Relaxed structures: Mg2GeO4

One point defect at a time was put into Mg2GeO4: Mg vacancy; O interstitial. The perfect cell has 28 atoms. Its lattice was held, and the atoms relaxed.

A neutral Mg vacancy in Mg2GeO4 (Pbam), 28-atom cell, spin-polarized, relaxed in HSE06:
27
Lattice="0 0 5.7951 5.0605 0 2.8976 0 9.2319 0" pbc="T T T"
O 1.15 0.551 1.449
O 1.39 5.278 1.449
Mg 2.343 7.597 1.449
O 4.075 1.522 2.792
Ge 0.036 0.017 2.906
Ge 2.464 4.704 2.869
O 3.49 6.218 2.919
O 0.969 7.604 2.894
O 1.617 3.022 3.037
O 1.15 0.65 4.346
Mg 2.949 1.682 4.346
Mg 0.077 2.647 4.346
O 3.353 3.801 4.346
O 1.43 5.359 4.346
Mg 4.914 6.574 4.346
Mg 2.359 7.374 4.346
O 3.998 8.561 4.346
O 1.617 3.022 5.656
Ge 0.036 0.017 5.787
Ge 2.464 4.704 5.824
O 3.49 6.218 5.774
O 0.969 7.604 5.799
O 4.075 1.522 5.901
Mg 2.588 1.898 7.244
O 3.499 3.935 7.244
Mg 4.872 6.538 7.244
O 4.078 8.472 7.244

A neutral Mg vacancy in Mg2GeO4 (Pbam), 28-atom cell, spin-polarized, relaxed in PBEsol (doubtful: this method may have relaxed the cell to another structure than the given one):
27
Lattice="0 0 5.834 5.097 0 2.917 0 8.9859 0" pbc="T T T"
O 1.266 0.373 1.458
O 1.368 5.064 1.458
Mg 2.222 7.323 1.458
O 4.293 1.607 2.805
Ge 2.478 4.512 2.913
O 3.307 6.2 2.934
O 0.773 7.255 2.928
Ge 0.061 8.984 2.913
O 1.814 2.796 2.995
O 1.274 0.423 4.375
Mg 3.043 1.788 4.375
Mg 0.274 2.827 4.375
O 3.648 4.022 4.375
O 1.29 4.979 4.375
Mg 4.779 6.179 4.375
Mg 2.247 7.378 4.375
O 3.974 8.482 4.375
O 1.814 2.796 5.756
Ge 2.478 4.512 5.838
O 3.307 6.2 5.817
O 0.773 7.255 5.823
Ge 0.061 8.984 5.838
O 4.293 1.607 5.946
Mg 2.671 1.814 7.292
O 3.676 4.019 7.292
Mg 4.768 6.164 7.292
O 3.972 8.405 7.292

A neutral Mg vacancy in Mg2GeO4 (Pbam), 28-atom cell, spin-polarized, relaxed in r2SCAN (doubtful: this method may have relaxed the cell to another structure than the given one):
27
Lattice="0 0 5.8109 5.0711 0 2.9054 0 9.0065 0" pbc="T T T"
O 1.272 0.447 1.453
O 1.281 5.048 1.453
Mg 2.28 7.437 1.453
O 4.261 1.593 2.799
Ge 0.081 0.022 2.92
Ge 2.402 4.568 2.875
O 3.343 6.141 2.939
O 0.865 7.325 2.894
O 1.74 2.818 3.019
O 1.298 0.454 4.358
Mg 3.056 1.649 4.358
Mg 0.183 2.809 4.358
O 3.414 3.785 4.358
O 1.261 5.037 4.358
Mg 4.813 6.362 4.358
Mg 2.274 7.39 4.358
O 3.997 8.46 4.358
O 1.74 2.818 5.697
Ge 0.081 0.022 5.796
Ge 2.402 4.568 5.841
O 3.343 6.141 5.778
O 0.865 7.325 5.822
O 4.261 1.593 5.917
Mg 2.719 1.826 7.264
O 3.535 3.938 7.264
Mg 4.782 6.32 7.264
O 4.044 8.336 7.264

A neutral O interstitial in Mg2GeO4 (Pbam), 28-atom cell, relaxed in HSE06:
29
Lattice="0 0 5.7951 5.0605 0 2.8976 0 9.2319 0" pbc="T T T"
Ge 0.017 9.213 0.049
O 1.119 0.592 1.488
Mg 0.237 2.949 1.488
O 1.351 5.205 1.488
Mg 2.354 7.41 1.488
O 4.185 1.632 2.932
O 1.661 2.958 2.942
O 3.429 6.258 2.899
O 0.911 7.581 2.93
Ge 0.017 9.213 2.927
Ge 2.459 4.657 2.981
O 1.147 0.615 4.386
Mg 2.811 1.88 4.386
Mg 0.308 2.523 4.386
O 3.598 3.984 4.386
O 1.583 5.432 4.386
Mg 4.84 6.477 4.386
Mg 2.327 7.415 4.386
O 3.974 8.577 4.386
O 4.185 1.632 5.839
O 1.661 2.958 5.83
Ge 2.459 4.657 5.79
O 0.911 7.581 5.841
O 3.429 6.258 5.873
Mg 2.724 1.773 7.283
O 3.416 3.9 7.283
O 4.753 4.355 7.283
Mg 4.878 6.399 7.283
O 3.981 8.617 7.283

A neutral O interstitial in Mg2GeO4 (Pbam), 28-atom cell, relaxed in PBEsol (doubtful: this method may have relaxed the cell to another structure than the given one):
29
Lattice="0 0 5.834 5.097 0 2.917 0 8.9859 0" pbc="T T T"
Ge 0.013 8.966 0.057
O 1.195 0.488 1.498
Mg 0.305 2.926 1.498
O 1.314 4.979 1.498
Mg 2.279 7.297 1.498
O 3.378 6.166 2.901
O 0.822 7.308 2.944
Ge 0.013 8.966 2.939
O 4.306 1.658 2.961
O 1.749 2.808 2.978
Ge 2.48 4.532 3.001
O 1.201 0.516 4.415
Mg 2.905 1.733 4.415
Mg 0.39 2.469 4.415
O 3.694 3.97 4.415
O 1.571 5.274 4.415
Mg 4.79 6.168 4.415
Mg 2.28 7.279 4.415
O 3.934 8.447 4.415
Ge 2.48 4.532 5.829
O 4.306 1.658 5.869
O 1.749 2.808 5.852
O 3.378 6.166 5.929
O 0.822 7.308 5.886
Mg 2.822 1.676 7.332
O 3.45 3.788 7.332
O 4.806 4.276 7.332
Mg 4.849 6.27 7.332
O 3.955 8.466 7.332

A neutral O interstitial in Mg2GeO4 (Pbam), 28-atom cell, relaxed in r2SCAN (doubtful: this method may have relaxed the cell to another structure than the given one):
29
Lattice="0 0 5.8109 5.0711 0 2.9054 0 9.0065 0" pbc="T T T"
Ge 0.015 8.987 0.055
O 1.172 0.514 1.492
Mg 0.285 2.926 1.492
O 1.315 5.014 1.492
Mg 2.296 7.292 1.492
O 4.257 1.639 2.947
O 3.384 6.155 2.893
O 0.847 7.345 2.935
Ge 0.015 8.987 2.929
O 1.713 2.837 2.964
Ge 2.466 4.542 2.989
O 1.185 0.541 4.398
Mg 2.868 1.774 4.398
Mg 0.363 2.467 4.398
O 3.652 3.946 4.398
O 1.573 5.291 4.398
Mg 4.79 6.23 4.398
Mg 2.287 7.281 4.398
O 3.939 8.429 4.398
O 4.257 1.639 5.848
O 1.713 2.837 5.831
Ge 2.466 4.542 5.806
O 3.384 6.155 5.902
O 0.847 7.345 5.86
Mg 2.784 1.695 7.303
O 3.422 3.795 7.303
O 4.779 4.275 7.303
Mg 4.846 6.275 7.303
O 3.953 8.459 7.303
